Relaxed structures: SiGe

In SiGe, every Ge atom was replaced by C or Sn. Each began in the structure of SiGe, and the atoms and the lattice relaxed within its symmetry.

SiGe (P63/mmc), relaxed in PBEsol (VASP):
{"group": "P6_3/mmc", "cell": {"a": 3.913, "c": 12.807}, "sites": [["Ge", "4f", "1/3", "2/3", 0.1536], ["Si", "4e", 0, 0, 0.0914]]}

SiC (P63/mmc), relaxed in PBEsol (VASP):
{"group": "P6_3/mmc", "cell": {"a": 3.071, "c": 10.7}, "sites": [["C", "4f", "1/3", "2/3", 0.1743], ["Si", "4e", 0, 0, 0.1109]]}

SiSn (P63/mmc), relaxed in PBEsol (VASP):
{"group": "P6_3/mmc", "cell": {"a": 4.236, "c": 13.8}, "sites": [["Si", "4e", 0, 0, 0.0848], ["Sn", "4f", "1/3", "2/3", 0.1474]]}
